Relaxed structures: NaMgAsO4

In NaMgAsO4, every Mg atom was replaced by Ca or Zn. Each began in the structure of NaMgAsO4, and the atoms and the lattice relaxed within its symmetry.

NaMgAsO4 (I-4), relaxed in r2SCAN (VASP):
{"group": "I-4", "cell": {"a": 5.24, "c": 7.698}, "sites": [["As", "2d", 0, 0.5, 0.75], ["Mg", "2b", 0, 0, 0.5], ["Na", "2a", 0, 0, 0], ["O", "8g", 0.1566, 0.2826, 0.6265]]}

NaMgAsO4 (I-4), relaxed in WC (SIESTA):
{"group": "I-4", "cell": {"a": 5.322, "c": 7.61}, "sites": [["As", "2d", 0, 0.5, 0.75], ["Mg", "2b", 0, 0, 0.5], ["Na", "2a", 0, 0, 0], ["O", "8g", 0.163, 0.282, 0.6267]]}

NaCaAsO4 (I-4), relaxed in PBEsol (VASP):
{"group": "I-4", "cell": {"a": 5.553, "c": 8.006}, "sites": [["As", "2d", 0, 0.5, 0.75], ["Ca", "2b", 0, 0, 0.5], ["Na", "2a", 0, 0, 0], ["O", "8g", 0.1737, 0.3125, 0.6302]]}

NaCaAsO4 (I-4), relaxed in WC (SIESTA):
{"group": "I-4", "cell": {"a": 5.591, "c": 7.901}, "sites": [["As", "2d", 0, 0.5, 0.75], ["Ca", "2b", 0, 0, 0.5], ["Na", "2a", 0, 0, 0], ["O", "8g", 0.1767, 0.3108, 0.6302]]}

NaZnAsO4 (I-4), relaxed in PBEsol (VASP):
{"group": "I-4", "cell": {"a": 5.254, "c": 7.617}, "sites": [["As", "2d", 0, 0.5, 0.75], ["Na", "2a", 0, 0, 0], ["O", "8g", 0.1625, 0.2806, 0.6268], ["Zn", "2b", 0, 0, 0.5]]}

NaZnAsO4 (I-4), relaxed in WC (SIESTA):
{"group": "I-4", "cell": {"a": 5.288, "c": 7.466}, "sites": [["As", "2d", 0, 0.5, 0.75], ["Na", "2a", 0, 0, 0], ["O", "8g", 0.1683, 0.2782, 0.6277], ["Zn", "2b", 0, 0, 0.5]]}
